Relaxed structures: Co2PtSiGe

In Co2PtSiGe at 6 GPa, every Si atom was replaced by Ti, Ga or Sn. Each began in the structure of Co2PtSiGe, and the atoms and the lattice relaxed at 6 GPa within its symmetry.

Co2PtTiGe (Amm2), at 6 GPa, spin-polarized, relaxed in PBEsol (GPAW):
{"group": "Amm2", "cell": {"a": 4.613, "b": 4.109, "c": 7.611}, "sites": [["Co", "4c", 0.2427, 0, 0.6677], ["Ge", "2a", 0, 0, 0.9482], ["Pt", "2b", 0.5, 0, 0.0345], ["Ti", "2b", 0.5, 0, 0.3485]]}

Co2PtGaGe (Amm2), at 6 GPa, spin-polarized, relaxed in PBEsol (GPAW):
{"group": "Amm2", "cell": {"a": 4.923, "b": 4.083, "c": 7.016}, "sites": [["Co", "4c", 0.2309, 0, 0.3351], ["Ga", "2b", 0.5, 0, 0.6651], ["Ge", "2a", 0, 0, 0.9992], ["Pt", "2b", 0.5, 0, 0.999]]}

Co2PtSnGe (Amm2), at 6 GPa, spin-polarized, relaxed in PBEsol (GPAW):
{"group": "Amm2", "cell": {"a": 4.758, "b": 4.034, "c": 8.265}, "sites": [["Co", "4c", 0.2457, 0, 0.6554], ["Ge", "2a", 0, 0, 0.0767], ["Pt", "2b", 0.5, 0, 0.979], ["Sn", "2b", 0.5, 0, 0.3002]]}
